Ti2Ag3 (C2/m)

This crystal was built from Ti2Pt3 (C2/m) by replacing Pt by Ag.

The geometry is from r2SCAN (our DFT code, 500 eV cutoff) under symmetry constraints. Single-point runs followed with AM05+SOC (VASP). Values from the hybrid HSE06 (our DFT code) and PBEsol (our DFT code) follow a separate relaxation.

Computing times, on virtual CPUs of a shared AMD EPYC server
Method | k-points | One run
r2SCAN (our DFT code) | 11×11×8 | 1.7 min on 2 CPUs
r2SCAN (VASP) | 11×11×8 | not given
PBEsol (our DFT code) | 11×11×8 | 1.7 min on 1 CPU
AM05+SOC (VASP) | 11×11×8 | not given
r2SCAN+rVV10 (our DFT code) | 11×11×8 | 84 s on 2 CPUs
HSE06 (our DFT code) | 9×9×7 | 74 s on 12 CPUs
PBEsol+DMFT (w2dynamics) | 10×10×10 | not given
One run is the wall time to compute the 5-atom cell from scratch, at fixed geometry with those k-points, plus any analysis of its bands, orbitals and charges, which differs between methods. DMFT's k-points and times are for primitive cells, which can have fewer atoms, and one run covers its bands and all the iterations of its loop.

r2SCAN tends to overstate a metal's moments. HSE06 tends to make a metal's bands too wide and its moments too large, so a GGA is often nearer to measurement. The density of states is a broadened average over interpolated bands, and can be 20% or more from the value at the Fermi level itself. Bulk Ti2Ag3 was computed with parallel spins. At its relaxed geometry under PBEsol, one antiparallel start ends within 15 meV per magnetic atom, so the true order is left open. That test may not hold for r2SCAN, which finds much larger moments.

Monoclinic, C2/m (No. 12), with a = 9.130 Å, b = 4.060 Å, c = 6.441 Å, β = 134.0°
Ti 4i (0.206, 0, 0.606)
Ag 2a (0, 0, 0), 4i (0.401, 0, 0.203)

Property | r2SCAN | HSE06 | PBEsol | AM05+SOC
Formation energy (eV/atom) | 0.076 | 0.080 | 0.072 | n/a
Spin moment per atom (μB) | 0.66 | 0.74 | 0.41 | 0.45
Volume per atom (Å³) | 17.18 | 17.47 | 16.54 | n/a
Bulk modulus (GPa) | n/a | n/a | 124 | n/a
Density of states at E_F (states/eV per atom) | 0.67 | 0.41 | 0.97 | 1.11
Shear modulus (GPa) | n/a | n/a | 41 | n/a
Debye temperature from elasticity (K) | n/a | n/a | 291 | n/a
Highest phonon at Γ (cm⁻¹) | 225 | 223 | 223 | n/a

It has no band gap in r2SCAN, and the states at the Fermi level are mainly Ti d. It has none in HSE06 either. Dynamical mean-field theory (PBEsol+DMFT in w2dynamics; U = 3.7 eV and J = 0.57 eV on Ti d) describes the paramagnet at 600 K. Such results depend on U and J. The paramagnet is a metal whose quasiparticles are damped, so its mass enhancement is rough. It has a mass enhancement of 1.6 and unscreened d moments of up to 0.7 μB.

At 0 K, r2SCAN finds no imaginary vibration at the zone centre. In r2SCAN it is unstable against its elements.